Relaxed structures: Mg2VO4

In Mg2VO4, one V atom in 4 was replaced by Ga, Mo or Pb. All runs used one cell of 28 atoms, in which the atoms and the lattice relaxed.

Ga substituting for V in Mg2VO4 (Fd-3m), 1 in 4, spin-polarized, relaxed in PBEsol:
{"group": "P-4m2", "cell": {"a": 5.888, "c": 8.324}, "sites": [["Ga", "1a", 0, 0, 0], ["Mg", "4j", 0, 0.2473, 0.3705], ["Mg", "4k", 0.2425, 0.5, 0.1222], ["O", "4j", 0, 0.2539, 0.6223], ["O", "4j", 0, 0.2591, 0.1314], ["O", "4k", 0.2514, 0.5, 0.8711], ["O", "4k", 0.2547, 0.5, 0.3792], ["V", "1c", 0.5, 0.5, 0.5], ["V", "2g", 0, 0.5, 0.7506]]}

Ga substituting for V in Mg2VO4 (Fd-3m), 1 in 4, spin-polarized, relaxed in r2SCAN:
{"group": "P-4m2", "cell": {"a": 5.911, "c": 8.255}, "sites": [["Ga", "1a", 0, 0, 0], ["Mg", "4j", 0, 0.243, 0.371], ["Mg", "4k", 0.2429, 0.5, 0.1206], ["O", "4j", 0, 0.2507, 0.6223], ["O", "4j", 0, 0.2608, 0.1301], ["O", "4k", 0.2575, 0.5, 0.3816], ["O", "4k", 0.2576, 0.5, 0.8693], ["V", "1c", 0.5, 0.5, 0.5], ["V", "2g", 0, 0.5, 0.7541]]}

Mo substituting for V in Mg2VO4 (Fd-3m), 1 in 4, spin-polarized, relaxed in PBEsol:
{"group": "P-4m2", "cell": {"a": 5.919, "c": 8.381}, "sites": [["Mg", "4j", 0, 0.2515, 0.3785], ["Mg", "4k", 0.2537, 0.5, 0.1274], ["Mo", "1a", 0, 0, 0], ["O", "4j", 0, 0.2468, 0.6254], ["O", "4j", 0, 0.2606, 0.1323], ["O", "4k", 0.2496, 0.5, 0.3762], ["O", "4k", 0.2498, 0.5, 0.8774], ["V", "1c", 0.5, 0.5, 0.5], ["V", "2g", 0, 0.5, 0.749]]}

Mo substituting for V in Mg2VO4 (Fd-3m), 1 in 4, spin-polarized, relaxed in r2SCAN:
{"group": "P-4m2", "cell": {"a": 5.905, "c": 8.429}, "sites": [["Mg", "4j", 0, 0.2519, 0.3783], ["Mg", "4k", 0.2522, 0.5, 0.1282], ["Mo", "1a", 0, 0, 0], ["O", "4j", 0, 0.2492, 0.6232], ["O", "4j", 0, 0.2616, 0.1353], ["O", "4k", 0.2479, 0.5, 0.8789], ["O", "4k", 0.2489, 0.5, 0.3768], ["V", "1c", 0.5, 0.5, 0.5], ["V", "2g", 0, 0.5, 0.7493]]}

Pb substituting for V in Mg2VO4 (Fd-3m), 1 in 4, spin-polarized, relaxed in PBEsol:
{"group": "P-4m2", "cell": {"a": 5.992, "c": 8.549}, "sites": [["Mg", "4j", 0, 0.2507, 0.3794], ["Mg", "4k", 0.248, 0.5, 0.1289], ["O", "4j", 0, 0.2551, 0.6228], ["O", "4j", 0, 0.2873, 0.1549], ["O", "4k", 0.247, 0.5, 0.8728], ["O", "4k", 0.2614, 0.5, 0.386], ["Pb", "1a", 0, 0, 0], ["V", "1c", 0.5, 0.5, 0.5], ["V", "2g", 0, 0.5, 0.75]]}

Pb substituting for V in Mg2VO4 (Fd-3m), 1 in 4, spin-polarized, relaxed in r2SCAN:
{"group": "P-4m2", "cell": {"a": 5.959, "c": 8.593}, "sites": [["Mg", "4j", 0, 0.2486, 0.3793], ["Mg", "4k", 0.2494, 0.5, 0.1269], ["O", "4j", 0, 0.2539, 0.62], ["O", "4j", 0, 0.2847, 0.1546], ["O", "4k", 0.2471, 0.5, 0.8765], ["O", "4k", 0.2622, 0.5, 0.3853], ["Pb", "1a", 0, 0, 0], ["V", "1c", 0.5, 0.5, 0.5], ["V", "2g", 0, 0.5, 0.7491]]}
